Relaxed structures: ErYAg6

In ErYAg6, every Er atom was replaced by Sc, Zr or Lu. Each began in the structure of ErYAg6, and the atoms and the lattice relaxed within its symmetry.

ZrYAg6 (R-3m), held on the lattice of ErYAg6, relaxed in PBEsol (VASP):
{"group": "R-3m", "cell": {"a": 4.801, "c": 23.556}, "sites": [["Ag", "6c", 0, 0, 0.1277], ["Ag", "6c", 0, 0, 0.2489], ["Ag", "6c", 0, 0, 0.3785], ["Y", "3a", 0, 0, 0], ["Zr", "3b", 0, 0, 0.5]]}
